Relaxed structures: Co

Superlattices of Co and Pt were built with (001) interfaces. Each has n planes of Co and then n of Pt, and n was varied. Each stands free: its atoms and lattice relaxed, so the two kinds of layer share one in-plane lattice. The two pure crystals are given unstrained, in the same structure.

CoPt (P4/mmm), 1 + 1 superlattice, spin-polarized, relaxed in PBE:
{"group": "P4/mmm", "cell": {"a": 2.694, "c": 3.726}, "sites": [["Co", "1d", 0.5, 0.5, 0.5], ["Pt", "1a", 0, 0, 0]]}

CoPt (P4/mmm), 3 + 3 superlattice, spin-polarized, unstable to distortion according to a learned potential, relaxed in PBE:
{"group": "P4/mmm", "cell": {"a": 2.71, "c": 10.989}, "sites": [["Co", "1a", 0, 0, 0], ["Co", "2h", 0.5, 0.5, 0.1419], ["Pt", "1d", 0.5, 0.5, 0.5], ["Pt", "2g", 0, 0, 0.3075]]}

CoPt (P4/nmm), 4 + 4 superlattice, spin-polarized, unstable to distortion according to a learned potential, relaxed in PBE:
{"group": "P4/nmm", "origin": 2, "cell": {"a": 2.72, "c": 14.524}, "sites": [["Co", "2c", 0.25, 0.25, 0.0528], ["Co", "2c", 0.25, 0.25, 0.8419], ["Pt", "2c", 0.25, 0.25, 0.2834], ["Pt", "2c", 0.25, 0.25, 0.5719]]}
